Relaxed structures: Ag2SiS3

Biaxial strain was applied to Ag2SiS3 in the (001) plane. Positive strain is tensile. The atoms and the rest of the lattice relaxed, so that the only stress is the imposed one.

Ag2SiS3 (P21/c), relaxed in r2SCAN (VASP):
{"group": "P2_1/c", "cell": {"a": 6.628, "b": 6.648, "c": 13.231, "beta": 118.09}, "sites": [["Ag", "4e", 0.0099, 0.6095, 0.8933], ["Ag", "4e", 0.2563, 0.0302, 0.2525], ["S", "4e", 0.0585, 0.2496, 0.8488], ["S", "4e", 0.3481, 0.6705, 0.5204], ["S", "4e", 0.3908, 0.2031, 0.65], ["Si", "4e", 0.3446, 0.1547, 0.9995]]}

Ag2SiS3 (P21/c), +1% biaxial strain in the (001) plane, relaxed in r2SCAN (VASP):
{"group": "P2_1/c", "cell": {"a": 6.696, "b": 6.714, "c": 13.169, "beta": 118.89}, "sites": [["Ag", "4e", 0.0064, 0.6075, 0.8922], ["Ag", "4e", 0.2574, 0.026, 0.2518], ["S", "4e", 0.0594, 0.248, 0.3465], ["S", "4e", 0.3475, 0.6687, 0.5178], ["S", "4e", 0.3901, 0.2061, 0.6508], ["Si", "4e", 0.345, 0.1539, 0.9991]]}

Ag2SiS3 (P21/c), +1% biaxial strain in the (001) plane, relaxed in PBEsol (VASP):
{"group": "P2_1/c", "cell": {"a": 6.558, "b": 6.603, "c": 12.993, "beta": 118.27}, "sites": [["Ag", "4e", 0.0106, 0.6132, 0.8909], ["Ag", "4e", 0.2561, 0.0302, 0.2539], ["S", "4e", 0.0511, 0.247, 0.3461], ["S", "4e", 0.3463, 0.6727, 0.5216], ["S", "4e", 0.3923, 0.2011, 0.6544], ["Si", "4e", 0.3436, 0.1558, 0.9999]]}

Ag2SiS3 (P21/c), +2% biaxial strain in the (001) plane, relaxed in r2SCAN (VASP):
{"group": "P2_1/c", "cell": {"a": 6.762, "b": 6.781, "c": 13.112, "beta": 119.67}, "sites": [["Ag", "4e", 0.0027, 0.605, 0.8912], ["Ag", "4e", 0.2583, 0.0211, 0.2509], ["S", "4e", 0.0607, 0.2456, 0.3442], ["S", "4e", 0.3467, 0.6671, 0.5151], ["S", "4e", 0.3893, 0.2097, 0.6516], ["Si", "4e", 0.3455, 0.1531, 0.9987]]}

Ag2SiS3 (P21/c), +2% biaxial strain in the (001) plane, relaxed in PBEsol (VASP):
{"group": "P2_1/c", "cell": {"a": 6.623, "b": 6.669, "c": 12.93, "beta": 119.03}, "sites": [["Ag", "4e", 0.008, 0.6133, 0.8885], ["Ag", "4e", 0.2579, 0.0255, 0.2534], ["S", "4e", 0.0518, 0.2443, 0.3439], ["S", "4e", 0.3458, 0.6708, 0.5192], ["S", "4e", 0.3911, 0.2038, 0.6551], ["Si", "4e", 0.3439, 0.1552, 0.9995]]}

Ag2SiS3 (P21/c), +3% biaxial strain in the (001) plane, relaxed in r2SCAN (VASP):
{"group": "P2_1/c", "cell": {"a": 6.829, "b": 6.847, "c": 13.06, "beta": 120.42}, "sites": [["Ag", "4e", 0.0016, 0.1017, 0.6099], ["Ag", "4e", 0.2592, 0.0153, 0.25], ["S", "4e", 0.0623, 0.2435, 0.3421], ["S", "4e", 0.3457, 0.6657, 0.5122], ["S", "4e", 0.3884, 0.2141, 0.6526], ["Si", "4e", 0.346, 0.1519, 0.9984]]}

Ag2SiS3 (P21/c), +3% biaxial strain in the (001) plane, relaxed in PBEsol (VASP):
{"group": "P2_1/c", "cell": {"a": 6.688, "b": 6.734, "c": 12.874, "beta": 119.77}, "sites": [["Ag", "4e", 0.0049, 0.6134, 0.8859], ["Ag", "4e", 0.2592, 0.0206, 0.2529], ["S", "4e", 0.0529, 0.2416, 0.3421], ["S", "4e", 0.3453, 0.669, 0.5167], ["S", "4e", 0.3903, 0.2071, 0.6561], ["Si", "4e", 0.3444, 0.1545, 0.9993]]}

Ag2SiS3 (P21/c), +3% biaxial strain in the (001) plane, other dimensions held, relaxed in r2SCAN (VASP):
{"group": "P2_1/c", "cell": {"a": 6.828, "b": 6.847, "c": 13.319, "beta": 118.81}, "sites": [["Ag", "4e", 0.0095, 0.6205, 0.8599], ["Ag", "4e", 0.2789, 0.5547, 0.7214], ["S", "4e", 0.0686, 0.2434, 0.3463], ["S", "4e", 0.3467, 0.6737, 0.5056], ["S", "4e", 0.3564, 0.2349, 0.6471], ["Si", "4e", 0.3367, 0.1453, 0.9971]]}

Ag2SiS3 (P21/c), +3% biaxial strain in the (001) plane, other dimensions held, relaxed in PBEsol (VASP):
{"group": "P2_1/c", "cell": {"a": 6.687, "b": 6.734, "c": 13.154, "beta": 118.22}, "sites": [["Ag", "4e", 0.0156, 0.6338, 0.8534], ["Ag", "4e", 0.2796, 0.5549, 0.7187], ["S", "4e", 0.0608, 0.2364, 0.3477], ["S", "4e", 0.3438, 0.6776, 0.5075], ["S", "4e", 0.356, 0.2295, 0.6506], ["Si", "4e", 0.335, 0.1475, 0.9982]]}
